Relaxed structures: NaBC

In NaBC, one B atom in 12 was replaced by Ga or Ge. All runs used one cell of 36 atoms, in which the atoms and the lattice relaxed.

NaBC (P-6m2), relaxed in r2SCAN+D3(BJ):
{"group": "P-6m2", "cell": {"a": 2.797, "c": 4.13}, "sites": [["B", "1d", "1/3", "2/3", 0.5], ["C", "1f", "2/3", "1/3", 0.5], ["Na", "1a", 0, 0, 0]]}

Ga substituting for B in NaBC (P-6m2), 1 in 12, relaxed in r2SCAN:
{"group": "R32", "cell": {"a": 9.905, "c": 12.607}, "sites": [["B", "6c", 0, 0, 0.3332], ["B", "9d", 0, 0.5028, 0], ["B", "18f", 0.0092, 0.5011, 0.3332], ["C", "9d", 0, 0.1908, 0], ["C", "9d", 0, 0.667, 0], ["C", "18f", 0.004, 0.1651, 0.3334], ["Ga", "3a", 0, 0, 0], ["Na", "9e", 0, 0.3315, 0.5], ["Na", "9e", 0, 0.835, 0.5], ["Na", "18f", 0.0004, 0.8283, 0.1699]]}

Ga substituting for B in NaBC (P-6m2), 1 in 12, relaxed in PBEsol:
{"group": "R32", "cell": {"a": 9.899, "c": 12.59}, "sites": [["B", "6c", 0, 0, 0.3333], ["B", "9d", 0, 0.5026, 0], ["B", "18f", 0.0093, 0.5015, 0.3331], ["C", "9d", 0, 0.1912, 0], ["C", "9d", 0, 0.6671, 0], ["C", "18f", 0.0041, 0.1652, 0.3335], ["Ga", "3a", 0, 0, 0], ["Na", "9e", 0, 0.3317, 0.5], ["Na", "9e", 0, 0.835, 0.5], ["Na", "18f", 0.0005, 0.8285, 0.1701]]}

Ga substituting for B in NaBC (P-6m2), 1 in 12, relaxed in r2SCAN+D3(BJ):
{"group": "R32", "cell": {"a": 9.872, "c": 12.499}, "sites": [["B", "6c", 0, 0, 0.1669], ["B", "9e", 0, 0.5027, 0.5], ["B", "18f", 0.0092, 0.5012, 0.8332], ["C", "9e", 0, 0.1908, 0.5], ["C", "9e", 0, 0.667, 0.5], ["C", "18f", 0.004, 0.1652, 0.8334], ["Ga", "3b", 0, 0, 0.5], ["Na", "9d", 0, 0.3314, 0], ["Na", "9d", 0, 0.8351, 0], ["Na", "18f", 0.0004, 0.8282, 0.6697]]}

Ge substituting for B in NaBC (P-6m2), 1 in 12, spin-polarized, relaxed in r2SCAN:
{"group": "R32", "cell": {"a": 9.889, "c": 12.627}, "sites": [["B", "6c", 0, 0, 0.3326], ["B", "9d", 0, 0.5021, 0], ["B", "18f", 0.0089, 0.5022, 0.333], ["C", "9d", 0, 0.1897, 0], ["C", "9d", 0, 0.667, 0], ["C", "18f", 0.0032, 0.1655, 0.3333], ["Ge", "3a", 0, 0, 0], ["Na", "9e", 0, 0.3313, 0.5], ["Na", "9e", 0, 0.8356, 0.5], ["Na", "18f", 0.0005, 0.828, 0.1718]]}

Ge substituting for B in NaBC (P-6m2), 1 in 12, spin-polarized, relaxed in PBEsol:
{"group": "R32", "cell": {"a": 9.88, "c": 12.636}, "sites": [["B", "6c", 0, 0, 0.1672], ["B", "9e", 0, 0.5019, 0.5], ["B", "18f", 0.0089, 0.5026, 0.833], ["C", "9e", 0, 0.1899, 0.5], ["C", "9e", 0, 0.6671, 0.5], ["C", "18f", 0.0032, 0.1655, 0.8334], ["Ge", "3b", 0, 0, 0.5], ["Na", "9d", 0, 0.3314, 0], ["Na", "9d", 0, 0.8356, 0], ["Na", "18f", 0.0007, 0.8282, 0.6722]]}

Ge substituting for B in NaBC (P-6m2), 1 in 12, spin-polarized, relaxed in r2SCAN+D3(BJ):
{"group": "R32", "cell": {"a": 9.856, "c": 12.516}, "sites": [["B", "6c", 0, 0, 0.1676], ["B", "9e", 0, 0.502, 0.5], ["B", "18f", 0.0088, 0.5023, 0.8331], ["C", "9e", 0, 0.1896, 0.5], ["C", "9e", 0, 0.667, 0.5], ["C", "18f", 0.0032, 0.1655, 0.8333], ["Ge", "3b", 0, 0, 0.5], ["Na", "9d", 0, 0.3312, 0], ["Na", "9d", 0, 0.8357, 0], ["Na", "18f", 0.0006, 0.8279, 0.6716]]}
